Relaxed structures: Zr3MoRh2

In Zr3MoRh2, every Rh atom was replaced by Cu, Pt or Au. Each began in the structure of Zr3MoRh2, and the atoms and the lattice relaxed within its symmetry.

Zr3MoCu2 (P4/mmm), relaxed in PBEsol:
{"group": "P4/mmm", "cell": {"a": 3.281, "c": 9.648}, "sites": [["Cu", "2h", 0.5, 0.5, 0.1676], ["Mo", "1d", 0.5, 0.5, 0.5], ["Zr", "1a", 0, 0, 0], ["Zr", "2g", 0, 0, 0.335]]}

Zr3MoPt2 (P4/mmm), relaxed in PBEsol:
{"group": "P4/mmm", "cell": {"a": 3.384, "c": 9.443}, "sites": [["Mo", "1d", 0.5, 0.5, 0.5], ["Pt", "2h", 0.5, 0.5, 0.1613], ["Zr", "1a", 0, 0, 0], ["Zr", "2g", 0, 0, 0.3366]]}

Zr3MoAu2 (P4/mmm), relaxed in PBEsol:
{"group": "P4/mmm", "cell": {"a": 3.325, "c": 10.265}, "sites": [["Au", "2h", 0.5, 0.5, 0.1779], ["Mo", "1d", 0.5, 0.5, 0.5], ["Zr", "1a", 0, 0, 0], ["Zr", "2g", 0, 0, 0.3459]]}

Zr3MoAu2 (P4/mmm), held on the lattice of Zr3MoRh2, relaxed in r2SCAN:
{"group": "P4/mmm", "cell": {"a": 3.318, "c": 9.782}, "sites": [["Au", "2h", 0.5, 0.5, 0.1757], ["Mo", "1d", 0.5, 0.5, 0.5], ["Zr", "1a", 0, 0, 0], ["Zr", "2g", 0, 0, 0.3441]]}

Zr3MoAu2 (P4/mmm), held on the lattice of Zr3MoRh2, relaxed in PBEsol:
{"group": "P4/mmm", "cell": {"a": 3.292, "c": 9.676}, "sites": [["Au", "2h", 0.5, 0.5, 0.1754], ["Mo", "1d", 0.5, 0.5, 0.5], ["Zr", "1a", 0, 0, 0], ["Zr", "2g", 0, 0, 0.3439]]}
